Relaxed structures: Hf2Ta3C5

One point defect at a time was put into Hf2Ta3C5: C vacancy (next to 3 Hf and 3 Ta); Hf vacancy; Ta vacancy (site 2 of 2). The perfect cell has 30 atoms. Its lattice was held, and the atoms relaxed.

Hf2Ta3C5 (C2/m), relaxed in PBEsol (Quantum ESPRESSO):
{"group": "C2/m", "cell": {"a": 10.556, "b": 3.183, "c": 7.801, "beta": 119.59}, "sites": [["C", "2c", 0, 0, 0.5], ["C", "4i", 0.1019, 0.5, 0.9049], ["C", "4i", 0.2011, 0, 0.2924], ["Hf", "4i", 0.1008, 0.5, 0.3983], ["Ta", "2a", 0, 0, 0], ["Ta", "4i", 0.1977, 0, 0.8007]]}

A neutral C vacancy (next to 3 Hf and 3 Ta) in Hf2Ta3C5 (C2/m), 30-atom cell, relaxed in PBEsol (Quantum ESPRESSO):
29
Lattice="5.278 -4.775 -0.0055 5.278 4.775 -0.0055 -3.8456 0 6.7876" pbc="T T T"
Ta 5.271 -1.609 0.002
Ta 5.271 1.609 0.002
C 3.827 0 0.647
C 3.834 -3.179 0.657
C 3.834 3.179 0.657
Ta 2.481 -1.667 1.311
Ta 7.697 0 1.33
Ta 2.481 1.667 1.311
C 6.275 -1.597 1.979
C 6.275 1.597 1.979
Hf 4.777 -3.149 2.723
Hf 4.809 0 2.705
Hf 4.777 3.149 2.723
C 3.358 -1.599 3.366
C -1.919 0 3.397
C 3.358 1.599 3.366
Hf 1.904 -3.169 4.075
Hf 1.931 0 4.148
Hf 1.904 3.169 4.075
C 0.441 -1.582 4.796
C 5.722 0 4.803
C 0.441 1.582 4.796
Ta 4.295 -1.625 5.434
Ta -0.993 0 5.429
Ta 4.295 1.625 5.434
C 2.862 -3.2 6.146
C 2.862 0 6.124
C 2.862 3.2 6.146
Ta 6.648 0 6.71

A neutral Hf vacancy in Hf2Ta3C5 (C2/m), 30-atom cell, relaxed in PBEsol (Quantum ESPRESSO):
29
Lattice="5.278 -4.775 -0.0055 5.278 4.775 -0.0055 -3.8456 0 6.7876" pbc="T T T"
Ta 5.293 -1.562 0.036
Ta 0.017 0 0.032
Ta 5.293 1.562 0.036
C 3.834 0 0.607
C 3.843 -3.173 0.654
C 3.843 3.173 0.654
Ta 2.501 -1.55 1.381
Ta 7.652 0 1.361
Ta 2.501 1.55 1.381
C 6.322 -1.62 1.934
C 6.322 1.62 1.934
C 1.009 0 1.988
Hf 4.807 -3.135 2.694
Hf 4.807 3.135 2.694
C 3.322 -1.625 3.408
C 8.62 0 3.378
C 3.322 1.625 3.408
Hf 1.834 -3.218 4.056
Hf 1.936 0 4.063
Hf 1.834 3.218 4.056
C 0.421 -1.595 4.791
C 0.421 1.595 4.791
C 5.709 0 4.878
Ta 4.271 -1.578 5.393
Ta -1.017 0 5.383
Ta 4.271 1.578 5.393
C 2.878 -3.193 6.127
C 2.874 0 6.13
C 2.878 3.193 6.127

A neutral Ta vacancy (site 2 of 2) in Hf2Ta3C5 (C2/m), 30-atom cell, relaxed in PBEsol (Quantum ESPRESSO):
29
Lattice="5.278 -4.775 -0.0055 5.278 4.775 -0.0055 -3.8456 0 6.7876" pbc="T T T"
C 3.831 -3.194 0.634
C 3.831 0.011 0.634
C 3.835 3.183 0.702
Ta 2.403 -1.592 1.322
Ta 7.69 -0.021 1.303
Ta 2.412 1.612 1.309
C 6.273 -1.592 1.985
C 0.989 -0.004 1.98
C 6.267 1.595 1.975
Hf 4.817 -3.182 2.716
Hf 4.817 -0.002 2.716
Hf 4.828 3.183 2.753
C 3.317 -1.592 3.238
C -1.911 0 3.412
C 3.367 1.591 3.407
Hf 1.975 -3.145 4.097
Hf 1.975 -0.039 4.097
Hf 1.871 3.183 4.097
C 0.457 -1.592 4.809
C 5.763 0.071 4.786
C 0.485 1.521 4.792
Ta -0.976 0.06 5.441
Ta 4.302 1.532 5.435
C 2.856 3.183 6.128
C 2.839 -3.224 6.171
C 2.839 0.041 6.171
Ta 1.479 -1.592 6.772
Ta 6.623 -0.044 6.757
Ta 1.345 1.636 6.763
